Crystal record: NaLiCdSiS2Se2 (P1)

This crystal was built from Ag2CdSiS2Se2 (C2) by replacing 50% of the Ag by Na in an ordered pattern, then replacing Ag by Li.

The geometry is from r2SCAN (500 eV cutoff). Single-point runs followed with the hybrid HSE06. Values from PBEsol and the machine-learned potential PET-MAD-S 1.6 follow a separate relaxation.

Computing times, on virtual CPUs of a shared Intel Xeon server
Method | k-points | One run
r2SCAN | 5×5×5 | 4.2 min on 2 CPUs
PBEsol | 5×5×5 | 2.3 min on 2 CPUs
r2SCAN+D3(BJ) | 5×5×5 | 3.3 min on 2 CPUs
HSE06 | 3×3×3 | 3.9 min on 1 CPU
HISS | 3×3×3 | 5.3 min on 1 CPU
PET-MAD-S 1.6 | n/a | under 1 s on 1 CPU
One run is the wall time to compute the 8-atom cell from scratch, at fixed geometry with those k-points, plus any analysis of its bands, orbitals and charges, which differs between methods.

The formation energy's elemental references include the S8 molecule.

The crystal is triclinic (P1). Its primitive cell in extended XYZ format, in Å:
8
Lattice="6.6125 -2.9383 0.1896 6.5225 2.7254 0.1531 -2.3583 0.007 5.0946" pbc="T T T"
Si 5.445 -2.832 2.711
S 7.063 -1.54 2.221
S 3.71 -1.784 3.363
Se 6.21 1.481 4.315
Se 4.626 1.588 0.9
Na 2.566 -0.161 1.576
Li 8.125 -0.212 3.996
Cd 4.226 -0.075 5.232

Na has 2 S at 2.67 and 2 Se at 2.78 to 2.79 Å; Li has 2 S at 2.45 to 2.46 and 2 Se at 2.58 Å; Cd has 2 S at 2.58 to 2.59 and 2 Se at 2.68 Å.

Property | Method and value
Band gap (eV) | r2SCAN gives 2.19, HSE06 gives 2.77, PBEsol gives 1.68
Formation energy (eV/atom) | r2SCAN gives −1.004, PBEsol gives −0.837, PET-MAD-S 1.6 gives −1.011
Volume per atom (Å³) | r2SCAN gives 23.97, PBEsol gives 23.45, PET-MAD-S 1.6 gives 23.91
Mean static permittivity | r2SCAN gives 7.6, PBEsol gives 8.3
Bulk modulus (GPa) | PET-MAD-S 1.6 gives 37
Harmonic-mean electron mass (m_e) | r2SCAN gives 0.248

In r2SCAN the gap is indirect; the valence edge is mainly Se p and S p.

At 0 K, r2SCAN finds no imaginary vibration at the zone centre.